Relaxed structures: AgLaF4

In AgLaF4, every Ag atom was replaced by Li or K. Each began in the structure of AgLaF4, and the atoms and the lattice relaxed within its symmetry.

AgLaF4 (P-6m2), unstable to distortion according to a learned potential, relaxed in PBEsol (Quantum ESPRESSO):
{"group": "P-6m2", "cell": {"a": 4.074, "c": 5.401}, "sites": [["Ag", "1b", 0, 0, 0.5], ["F", "1a", 0, 0, 0], ["F", "1f", "2/3", "1/3", 0.5], ["F", "2h", "1/3", "2/3", 0.2243], ["La", "1e", "2/3", "1/3", 0]]}

LiLaF4 (P-6m2), unstable to distortion according to a learned potential, relaxed in PBEsol (Quantum ESPRESSO):
{"group": "P-6m2", "cell": {"a": 4.02, "c": 5.178}, "sites": [["F", "1a", 0, 0, 0], ["F", "1f", "2/3", "1/3", 0.5], ["F", "2h", "1/3", "2/3", 0.2338], ["La", "1e", "2/3", "1/3", 0], ["Li", "1b", 0, 0, 0.5]]}

KLaF4 (P-6m2), unstable to distortion according to a learned potential, relaxed in PBEsol (Quantum ESPRESSO):
{"group": "P-6m2", "cell": {"a": 4.154, "c": 5.462}, "sites": [["F", "1a", 0, 0, 0], ["F", "1f", "2/3", "1/3", 0.5], ["F", "2h", "1/3", "2/3", 0.2186], ["K", "1b", 0, 0, 0.5], ["La", "1e", "2/3", "1/3", 0]]}

KLaF4 (P-6m2), held on the lattice of AgLaF4, relaxed in PBEsol (Quantum ESPRESSO):
{"group": "P-6m2", "cell": {"a": 4.074, "c": 5.401}, "sites": [["F", "1a", 0, 0, 0], ["F", "1f", "2/3", "1/3", 0.5], ["F", "2h", "1/3", "2/3", 0.221], ["K", "1b", 0, 0, 0.5], ["La", "1e", "2/3", "1/3", 0]]}
